Computed properties of KAuCl2 (Amm2)

This crystal was modelled from NaAgCl2 (Amm2; itself made from AgCl by substitution) by replacing Ag by Au, then replacing Na by K.

VASP relaxed the cell in PBEsol, with PBE PAW potentials (Cl, K_sv, Au), a 520 eV cutoff, Gaussian smearing of 0.1 eV. That geometry also served for r2SCAN (VASP). A copy was also relaxed with the machine-learned potential SevenNet-l3i5.

Computing times, on virtual CPUs of a shared server
Method | k-points | One run
PBEsol (VASP) | 9×10×10 | 4 min on 1 CPU
r2SCAN (VASP) | 9×10×10 | 8.3 min on 2 CPUs
SevenNet-l3i5 | n/a | under 1 s on 1 CPU
One run is the wall time to compute the 4-atom cell from scratch, at fixed geometry with those k-points, plus any analysis of its bands, orbitals and charges, which differs between methods.

A machine-learned potential finds that this structure, once disturbed, distorts and gains at least 186 meV per atom.

The crystal is orthorhombic (Amm2). Its primitive cell in extended XYZ format, in Å:
4
Lattice="3.8676 0 0 0 1.8922 6.85 0 -1.8922 6.85" pbc="T T T"
K 0 0 5.74
Cl 0 0 1.453
Cl 1.934 0 11.349
Au 1.934 0 8.858

K has 6 Cl at 2.98 to 3.19 Å; Au has 5 Cl at 2.49 to 2.76 Å.

At 0 K, SevenNet-l3i5 finds it unstable, with imaginary vibration at the zone centre (down to 56i cm⁻¹).

Property | PBEsol | SevenNet-l3i5 | r2SCAN
Band gap (eV) | 0.00 | n/a | 0.18
Formation energy (eV/atom) | −0.830 | −0.893 | n/a
Volume per atom (Å³) | 25.07 | 26.94 | n/a

It has no band gap in PBEsol. Local-orbital revPBE in the program SIESTA disagrees on the band gap, giving 0.48 eV.